Computed properties of CrRh2Co (I4/mmm)

The starting structure is a calculated one from the Alexandria database (agm002265699).

Our DFT code relaxed the cell in r2SCAN, with our DFT code's soft PAW datasets, plane waves to 500 eV, Gaussian smearing of 0.1 eV. That geometry also served for the hybrid HSE06 (our DFT code) and the hybrid HSE12s (our DFT code). A copy was also relaxed with the machine-learned potential PET-OMat-S.

Computing times, on virtual CPUs of a shared Intel Xeon server
Method | k-points | One run
r2SCAN (our DFT code) | 15×15×15 | 2.4 min on 4 CPUs
r2SCAN (GPAW) | 15×15×15 | not given
HSE06 (our DFT code) | 14×14×14 | 3.7 min on 16 CPUs
HSE12s (our DFT code) | 14×14×14 | 4.2 min on 16 CPUs
PET-OMat-S | n/a | under 1 s on 1 CPU
PBEsol+DMFT (w2dynamics) | 10×10×10 | not given
One run is the wall time to compute the 4-atom cell from scratch, at fixed geometry with those k-points, plus any analysis of its bands, orbitals and charges, which differs between methods. DMFT's k-points and times are for primitive cells, which can have fewer atoms, and one run covers its bands and all the iterations of its loop.

r2SCAN tends to overstate a metal's moments. The Fermi velocity is from interpolated bands, which at times puts it 10 to 20% too low. HSE06 tends to make a metal's bands too wide and its moments too large, so a GGA is often nearer to measurement. HSE12s tends to make a metal's bands too wide and its moments too large, so a GGA is often nearer to measurement. HSE12s is a refit of the screened hybrid HSE06, with more exact exchange of half the range. The density of states is a broadened average over interpolated bands, and can be 20% or more from the value at the Fermi level itself. The spins were started parallel, and another order may lie lower.

The crystal is tetragonal, I4/mmm (No. 139), with a = 3.892 Å, c = 6.988 Å. Its sites are Cr 2a (0, 0, 0); Co 2b (0, 0, 1/2); Rh 4d (0, 1/2, 1/4).

At 0 K, PBEsol in our DFT code finds no imaginary vibration at the zone centre. In r2SCAN it is unstable against its elements.

Property | Method and value
Formation energy (eV/atom) | r2SCAN gives 0.021, PET-OMat-S gives −0.034
Spin moment per atom (μB) | r2SCAN gives 1.36, HSE06 gives 1.41, HSE12s gives 1.51
Volume per atom (Å³) | r2SCAN gives 13.23, PET-OMat-S gives 12.87
Bulk modulus (GPa) | PET-OMat-S gives 121
Density of states at E_F (states/eV per atom) | r2SCAN gives 0.96, HSE06 gives 0.50, HSE12s gives 0.51
Mean Fermi velocity (10⁵ m/s) | r2SCAN gives 3.0

It has no band gap in r2SCAN, and the states at the Fermi level are mainly Rh d, Cr d and Co d. It has none in HSE06 or HSE12s either. Dynamical mean-field theory (PBEsol+DMFT in w2dynamics; U = 7.3 eV and J = 0.88 eV on Co d; U = 4.5 eV and J = 0.7 eV on Cr d; U = 4.5 eV and J = 0.67 eV on Rh d) describes the paramagnet at 600 K. Such results depend on U and J. The paramagnet is a metal whose quasiparticles are damped, so its mass enhancement is rough. It has a mass enhancement of 2.4 and unscreened d moments of up to 1.7 μB.